Hf2NbRh6Zn3 (Immm)

Hf2NbRh6Zn3 was modelled from TaRh2Zn (I4/mmm) by replacing Ta by Hf, then replacing 33.3% of the Hf by Nb in an ordered pattern.

Method
The geometry is from PBEsol (420 eV cutoff) under symmetry constraints. Values from the hybrid HSE06 and the machine-learned potential PET-OMat-S follow a separate relaxation.

Computing times, on virtual CPUs of a shared AMD EPYC server
Method | k-points | One run
PBEsol | 8×8×8 | 91 s on 1 CPU
r2SCAN | 8×8×8 | 72 s on 2 CPUs
HSE06 | 8×8×8 | 63 s on 16 CPUs
PET-OMat-S | n/a | under 1 s on 1 CPU
One run is the wall time to compute the 12-atom cell from scratch, at fixed geometry with those k-points, plus any analysis of its bands, orbitals and charges, which differs between methods.

HSE06 tends to make a metal's bands too wide and its moments too large, so a GGA is often nearer to measurement. The density of states is a broadened average over interpolated bands, and can be 20% or more from the value at the Fermi level itself.

Structure
The crystal is orthorhombic (Immm). Its primitive cell in POSCAR format:
Hf2NbRh6Zn3
1.0
-2.1863 2.1863 3.0918
4.3557 4.3557 0
-4.3624 0.0067 -6.1812
Zn Rh Nb Hf
3 6 1 2
Direct
0.3317 0.8317 0.6634
0.6683 0.1683 0.3366
0 0.5 0
0.5 0.2431 0
0.8358 0.589 0.6716
0.1642 0.9175 0.3284
0.8358 0.0825 0.6716
0.1642 0.411 0.3284
0.5 0.7569 0
0 0 0
0.3336 0.3336 0.6672
0.6664 0.6664 0.3328

Stability
At 0 K, PBEsol finds no imaginary vibration at the zone centre. Its PBEsol energy of mixing from HfRh2Zn and NbRh2Zn in the Fm-3m structure is −5 meV/atom.

Properties
Property | Method and value
Formation energy (eV/atom) | PBEsol gives −0.710, HSE06 gives −0.932, PET-OMat-S gives −0.715
Volume per atom (Å³) | PBEsol gives 14.71, HSE06 gives 14.92, PET-OMat-S gives 15.32
Bulk modulus (GPa) | PBEsol gives 212, PET-OMat-S gives 185
Density of states within 0.4 eV of E_F (states/eV per atom) | PBEsol gives 0.45, HSE06 gives 0.31
Shear modulus (GPa) | PBEsol gives 51, PET-OMat-S gives 56

It has no band gap in PBEsol. It has none in HSE06 either.